Relaxed structures: NaRhO2

In NaRhO2, every Na atom was replaced by Li or Cu. Each began in the structure of NaRhO2, and the atoms and the lattice relaxed within its symmetry.

CuRhO2 (R-3m), unstable to distortion according to a learned potential, relaxed in PBEsol (VASP):
{"group": "R-3m", "cell": {"a": 3.103, "c": 14.339}, "sites": [["Cu", "3a", 0, 0, 0], ["O", "6c", 0, 0, 0.2413], ["Rh", "3b", 0, 0, 0.5]]}

CuRhO2 (R-3m), unstable to distortion according to a learned potential, relaxed in PBE (Quantum ESPRESSO):
{"group": "R-3m", "cell": {"a": 3.127, "c": 14.913}, "sites": [["Cu", "3a", 0, 0, 0], ["O", "6c", 0, 0, 0.2404], ["Rh", "3b", 0, 0, 0.5]]}

CuRhO2 (R-3m), held on the lattice of NaRhO2, relaxed in PBEsol (VASP):
{"group": "R-3m", "cell": {"a": 3.122, "c": 15.23}, "sites": [["Cu", "3a", 0, 0, 0], ["O", "6c", 0, 0, 0.2373], ["Rh", "3b", 0, 0, 0.5]]}

CuRhO2 (R-3m), held on the lattice of NaRhO2, relaxed in PBE (Quantum ESPRESSO):
{"group": "R-3m", "cell": {"a": 3.162, "c": 15.542}, "sites": [["Cu", "3a", 0, 0, 0], ["O", "6c", 0, 0, 0.2368], ["Rh", "3b", 0, 0, 0.5]]}
